Relaxed structures: Ti3TaCoAl5

In Ti3TaCoAl5, every Ta atom was replaced by Nb, Mo or W. Each began in the structure of Ti3TaCoAl5, and the atoms and the lattice relaxed within its symmetry.

Ti3NbCoAl5 (P4mm), relaxed in PBEsol (VASP):
{"group": "P4mm", "cell": {"a": 2.8, "c": 19.101}, "sites": [["Al", "1a", 0, 0, 0.2161], ["Al", "1a", 0, 0, 0.4266], ["Al", "1a", 0, 0, 0.5754], ["Al", "1a", 0, 0, 0.7849], ["Al", "1a", 0, 0, 0.997], ["Co", "1b", 0.5, 0.5, 0.5011], ["Nb", "1b", 0.5, 0.5, 0.1061], ["Ti", "1b", 0.5, 0.5, 0.3224], ["Ti", "1b", 0.5, 0.5, 0.6799], ["Ti", "1b", 0.5, 0.5, 0.8905]]}

Ti3MoCoAl5 (P4mm), relaxed in PBEsol (VASP):
{"group": "P4mm", "cell": {"a": 2.775, "c": 19.045}, "sites": [["Al", "1a", 0, 0, 0.0015], ["Al", "1a", 0, 0, 0.2115], ["Al", "1a", 0, 0, 0.4241], ["Al", "1a", 0, 0, 0.5751], ["Al", "1a", 0, 0, 0.7874], ["Co", "1b", 0.5, 0.5, 0.4995], ["Mo", "1b", 0.5, 0.5, 0.1065], ["Ti", "1b", 0.5, 0.5, 0.3185], ["Ti", "1b", 0.5, 0.5, 0.6813], ["Ti", "1b", 0.5, 0.5, 0.8945]]}

Ti3WCoAl5 (P4mm), relaxed in PBEsol (VASP):
{"group": "P4mm", "cell": {"a": 2.774, "c": 19.092}, "sites": [["Al", "1a", 0, 0, 0.0007], ["Al", "1a", 0, 0, 0.2121], ["Al", "1a", 0, 0, 0.4246], ["Al", "1a", 0, 0, 0.5752], ["Al", "1a", 0, 0, 0.787], ["Co", "1b", 0.5, 0.5, 0.4998], ["Ti", "1b", 0.5, 0.5, 0.3194], ["Ti", "1b", 0.5, 0.5, 0.6812], ["Ti", "1b", 0.5, 0.5, 0.8935], ["W", "1b", 0.5, 0.5, 0.1064]]}
